Computed properties of Mg2PbHg2Te5 (R3m)

This crystal was modelled from Mg2PbZn2Te5 (R3m; itself made from CdZn4Se5 by substitution) by replacing Zn by Hg.

How was it computed?
We optimised the atoms and lattice with plane-wave r2SCAN in VASP, keeping the symmetry. We then ran the hybrid HSE06 (VASP) on the result.

Computing times, on virtual CPUs of a shared Intel Xeon server
Method | k-points | One run
r2SCAN (VASP) | 7×7×7 | 4.1 min on 8 CPUs
MGGAC (VASP) | 7×7×7 | 5.5 min on 4 CPUs
r2SCAN0 (VASP) | 4×4×4 | 11 min on 16 CPUs
HSE06 (VASP) | 4×4×4 | 9.6 min on 16 CPUs
One run is the wall time to compute the 10-atom cell from scratch, at fixed geometry with those k-points, plus any analysis of its bands, orbitals and charges, which differs between methods.

A machine-learned potential finds that this structure, once disturbed, distorts and gains at least 34 meV per atom. Spin-orbit coupling is left out of the properties listed below, though the crystal holds Hg, Pb and Te.

Where are the atoms?
data_Mg2PbHg2Te5
_symmetry_space_group_name_H-M 'R3m'
_symmetry_Int_Tables_number 160
_cell_length_a 4.632
_cell_length_b 4.632
_cell_length_c 59.618
_cell_angle_alpha 90
_cell_angle_beta 90
_cell_angle_gamma 120
loop_
_atom_site_label
_atom_site_fract_x
_atom_site_fract_y
_atom_site_fract_z
Mg1 0 0 0.1987
Mg2 0 0 0.5936
Hg1 0 0 0.4059
Hg2 0 0 0.803
Te1 0 0 0.0561
Te2 0 0 0.4539
Te3 0 0 0.8515
Te4 0 0 0.2462
Te5 0 0 0.641
Pb1 0 0 0.0001

What is known of its stability?
At 0 K, the machine-learned potential PET-MAD-S 1.6 finds a vibration that is very soft or unstable.

What does the calculation predict?
Band gap (eV): r2SCAN gives 0.42, HSE06 gives 0.79
Formation energy (eV/atom): r2SCAN gives −0.540
Volume per atom (Å³): r2SCAN gives 36.92
Harmonic-mean electron mass (m_e): r2SCAN gives 0.072

In r2SCAN the gap is direct; the valence edge is mainly Te p. r2SCAN0 typically makes a semiconductor's gap 0.7 eV too wide. The hybrid r2SCAN0 in the program VASP disagrees on the band gap, giving 1.58 eV. MGGAC in the program VASP disagrees on the band gap, giving 1.14 eV. mBJ in the program VASP has no result, as it failed a test of convergence.